Relaxed structures: HfZr2Se6

In a sheet of HfZr2Se6, every Zr atom was replaced by Ti or Sn. Each began in the structure of HfZr2Se6, and the atoms and the in-plane lattice relaxed within its symmetry.

A sheet of HfTi2Se6, relaxed in PBEsol (VASP):
9
Lattice="6.1569 0 0 -3.0785 5.332 0 0 0 16.0919" pbc="T T F"
Se -0.961 1.777 6.49
Se 2.02 3.611 6.49
Se -1.059 5.276 6.49
Ti 0 0 8.046
Hf 3.078 1.777 8.046
Ti 0 3.555 8.046
Se 0.961 1.777 9.602
Se -2.02 3.611 9.602
Se 1.059 5.276 9.602

A sheet of HfSn2Se6, relaxed in PBEsol (VASP):
9
Lattice="6.5705 0 0 -3.2853 5.6902 0 0 0 16.1591" pbc="T T F"
Se 2.2 0.017 6.498
Se 5.456 1.897 6.498
Se 2.2 3.777 6.498
Sn 0 0 8.08
Hf 3.285 1.897 8.08
Sn 0 3.793 8.08
Se 4.371 0.017 9.661
Se 1.114 1.897 9.661
Se 4.371 3.777 9.661

A sheet of HfTi2Se6, held on the lattice of HfZr2Se6, relaxed in PBEsol (VASP):
9
Lattice="6.4585 0 0 -3.2293 5.5932 0 0 0 16.1891" pbc="T T F"
Se -1.011 1.864 6.617
Se 2.12 3.785 6.617
Se -1.109 5.537 6.617
Ti 0 0 8.095
Hf 3.229 1.864 8.095
Ti 0 3.729 8.095
Se 1.011 1.864 9.572
Se -2.12 3.785 9.572
Se 1.109 5.537 9.572
